Monoclinic ScNbP2Br2 from first principles

This crystal was derived from ScNbAs2Br2 (Pm; itself made from TiSe2 by substitution) by replacing As by P.

The geometry is from PBE+D3(BJ) (VASP, 450 eV cutoff) under symmetry constraints.

Computing times, on virtual CPUs of a shared server
Method | k-points | One run
PBE+D3(BJ) (VASP) | 5×10×6 | 3 min on 1 CPU
One run is the wall time to compute the 6-atom cell from scratch, at fixed geometry with those k-points, plus any analysis of its bands, orbitals and charges, which differs between methods.

The formation energy's elemental references include the Br2 molecule and orthorhombic P. In PBE+D3(BJ), the valence edge lies off the points of symmetry and was only roughly located, which at times puts the hole mass 10% or more off.

The crystal is monoclinic (Pm). Its primitive cell in POSCAR format:
ScNbP2Br2
1.0
6.5807 0 -0.0842
0 3.6043 0
-0.0844 0 5.7438
Sc P Br Nb
1 2 2 1
Direct
0.9761 0 0.9849
0.7968 0.5 0.7299
0.6702 0 0.2657
0.3285 0 0.7439
0.1734 0.5 0.2611
0.5551 0.5 0.0146

Sc has 3 Br at 2.71 to 2.73 and 3 P at 2.59 to 2.61 Å; Nb has 3 Br at 2.79 to 2.92 and 3 P at 2.31 to 2.42 Å.

Property | PBE+D3(BJ)
Band gap (eV) | 0.64
Formation energy (eV/atom) | −0.909
Volume per atom (Å³) | 22.70
Harmonic-mean hole mass (m_e) | 0.62

In PBE+D3(BJ) the gap is indirect; the valence edge is mainly P p and Br p; the conduction edge is mainly Nb d and Sc d.